LiCr2Te2O10 (C2/m)

The starting structure is that of NaCu2S2O10 (C2/m), with Cu replaced by Cr, Na replaced by Li, and S replaced by Te.

VASP relaxed the atoms and the lattice in PBE+U, with PBE PAW potentials (Li_sv, O, Cr_pv, Te), a 520 eV cutoff, Gaussian smearing of 0.05 eV, U = 3.7 eV on Cr d and 5×5×3 k-points along the computed cell's own vectors. r2SCAN was run once at that geometry, with no U, from the same starting spins. Its potential for Cr has the 3p shell in the core. The spins are collinear and spin–orbit coupling is left out, so no moment has an orbital part. An atom's moment is the part within a sphere round it, so the atoms' moments needn't add up to the cell's. In a test, such moments on V to Ni lay typically 0.2 to 0.4 μB from measured ordered moments. In a test, a search of spin orders like the one below ended with antiparallel spins for three in four known antiferromagnets, and with parallel ones for seven in eight ferromagnets.

Computing times, on virtual CPUs of a shared Intel Xeon server
Method | k-points | Work | Runs | Total CPU time
PBE+U (VASP) | 5×5×3 | 1 cell of 15 atoms, relaxed | 9 | 3.1 h
r2SCAN (VASP) | 5×5×3 | 1 cell of 15 atoms, fixed geometry | 1 | 40 min
A total includes any relaxation, mostly from another method's geometry, and further runs for band edges, spin states, other properties or references, whose cells and meshes can differ.

A machine-learned potential finds that the relaxed structure, once disturbed, distorts and gains about 17 meV per atom or more. The atoms moved far, or the cell changed much in shape, as it relaxed. So its bonds may not be those of the starting structure. In a metal, r2SCAN tends to overstate moments. The PBE+U formation energy is against the pure elements, each relaxed by the same method but with no U on Cr. It includes the fitted corrections of Wang et al. (2021) that the Materials Project uses: −0.687 eV for each O and −1.999 eV for each Cr. In a test on known compounds, such values lay typically 0.05 eV per atom from measured enthalpies, and over 0.18 in one case of ten. It doesn't show whether the crystal is stable against other compounds.

The crystal is monoclinic, C2/m (No. 12), with a = 9.477 Å, b = 6.051 Å, c = 8.657 Å, β = 118.2°. These and the sites are of the conventional cell, and the computed one has 15 atoms.

Element | Site | Position | Spin moment in PBE+U (μB) | Spin moment in r2SCAN (μB)
Li | 2d | 0, 1/2, 1/2 | 0.00 | 0.00
O | 4i | 0.1649, 0, 0.0938 | −0.01 | 0.00
O | 4i | 0.2793, 0, 0.4702 | 0.00 | 0.01
O | 8j | 0.4658, 0.2516, 0.2322 | −0.02 | −0.01
O | 4i | 0.6859, 0, 0.0784 | −0.24 | −0.16
Cr | 4e | 1/4, 1/4, 0 | 2.75 | 2.60
Te | 4i | 0.0925, 0, 0.2664 | 0.01 | 0.02

Net spin moment of the 15-atom cell: PBE+U gives 4.99 μB, r2SCAN gives 4.99 μB
Formation energy: PBE+U gives −1.595 eV/atom
Volume: PBE+U gives 14.58 Å³ per atom

In PBE+U the state given has parallel spins, and no gap or one of under 0.1 eV. Its spins started with sizes of 4 μB on Cr. The crystal was first relaxed from a start with parallel spins, and one other pattern of signs was then tried at that geometry. The first state is the one given. The other had antiparallel spins that cancel, and lay 297 meV per atom of Cr above it. An order that wasn't tried may lie lower. The relaxation kept the symmetry of the atoms and their starting spins. Any distortions of under 0.02 Å were then averaged out.